Relaxed structures: MoPO5

One point defect at a time was put into MoPO5: O vacancy (1-fold site); P vacancy; Mo vacancy. The perfect cell has 28 atoms. Its lattice was held, and the atoms relaxed.

MoPO5 (P4/n), spin-polarized, relaxed in r2SCAN (VASP):
{"group": "P4/n", "origin": 2, "cell": {"a": 6.207, "c": 4.235}, "sites": [["Mo", "2c", 0.25, 0.25, 0.8043], ["O", "2c", 0.25, 0.25, 0.2021], ["O", "8g", 0.0571, 0.6935, 0.2915], ["P", "2b", 0.25, 0.75, 0.5]]}

A neutral O vacancy (1-fold site) in MoPO5 (P4/n), 28-atom cell, spin-polarized, relaxed in r2SCAN (VASP):
{"group": "I4", "cell": {"a": 8.777, "c": 8.469}, "sites": [["Mo", "2a", 0, 0, 0.0914], ["Mo", "2a", 0, 0, 0.6609], ["Mo", "4b", 0, 0.5, 0.3501], ["O", "2a", 0, 0, 0.8672], ["O", "4b", 0, 0.5, 0.1513], ["O", "8c", 0.1136, 0.1816, 0.5966], ["O", "8c", 0.1226, 0.6854, 0.3967], ["O", "8c", 0.1232, 0.6843, 0.8977], ["O", "8c", 0.1334, 0.1889, 0.1133], ["P", "8c", 0.2473, 0.248, 0.5017]]}

A neutral O vacancy (1-fold site) in MoPO5 (P4/n), 28-atom cell, spin-polarized, relaxed in PBEsol (VASP):
{"group": "I4", "cell": {"a": 8.798, "c": 8.383}, "sites": [["Mo", "2a", 0, 0, 0.0886], ["Mo", "2a", 0, 0, 0.6581], ["Mo", "4b", 0, 0.5, 0.3512], ["O", "2a", 0, 0, 0.8686], ["O", "4b", 0, 0.5, 0.1494], ["O", "8c", 0.1142, 0.1821, 0.5988], ["O", "8c", 0.1226, 0.6836, 0.8957], ["O", "8c", 0.1228, 0.6836, 0.3963], ["O", "8c", 0.1321, 0.1857, 0.1148], ["P", "8c", 0.2477, 0.249, 0.502]]}

A neutral P vacancy in MoPO5 (P4/n), 28-atom cell, spin-polarized, relaxed in r2SCAN (VASP):
{"group": "I-4", "cell": {"a": 8.777, "c": 8.469}, "sites": [["Mo", "8g", 0.2363, 0.2598, 0.5998], ["O", "8g", 0.0678, 0.8752, 0.3551], ["O", "8g", 0.0723, 0.8786, 0.8549], ["O", "8g", 0.0758, 0.3799, 0.1462], ["O", "8g", 0.0772, 0.3616, 0.6299], ["O", "8g", 0.249, 0.2498, 0.8971], ["P", "2c", 0, 0.5, 0.25], ["P", "4e", 0, 0, 0.2508]]}

A neutral P vacancy in MoPO5 (P4/n), 28-atom cell, spin-polarized, relaxed in PBEsol (VASP):
{"group": "I-4", "cell": {"a": 8.798, "c": 8.383}, "sites": [["Mo", "8g", 0.2376, 0.259, 0.6008], ["O", "8g", 0.0681, 0.8746, 0.3569], ["O", "8g", 0.0732, 0.8786, 0.8566], ["O", "8g", 0.0775, 0.3802, 0.1445], ["O", "8g", 0.0786, 0.3608, 0.633], ["O", "8g", 0.2492, 0.7502, 0.1053], ["P", "2c", 0, 0.5, 0.25], ["P", "4e", 0, 0, 0.251]]}

A neutral Mo vacancy in MoPO5 (P4/n), 28-atom cell, spin-polarized, relaxed in r2SCAN (VASP):
{"group": "I4", "cell": {"a": 8.777, "c": 8.469}, "sites": [["Mo", "2a", 0, 0, 0.3696], ["Mo", "4b", 0, 0.5, 0.143], ["O", "2a", 0, 0, 0.1726], ["O", "2a", 0, 0, 0.6583], ["O", "4b", 0, 0.5, 0.3424], ["O", "8c", 0.1203, 0.1755, 0.4108], ["O", "8c", 0.1267, 0.6743, 0.1028], ["O", "8c", 0.1293, 0.6724, 0.6055], ["O", "8c", 0.1296, 0.1859, 0.883], ["P", "8c", 0.2418, 0.2445, 0.9929]]}
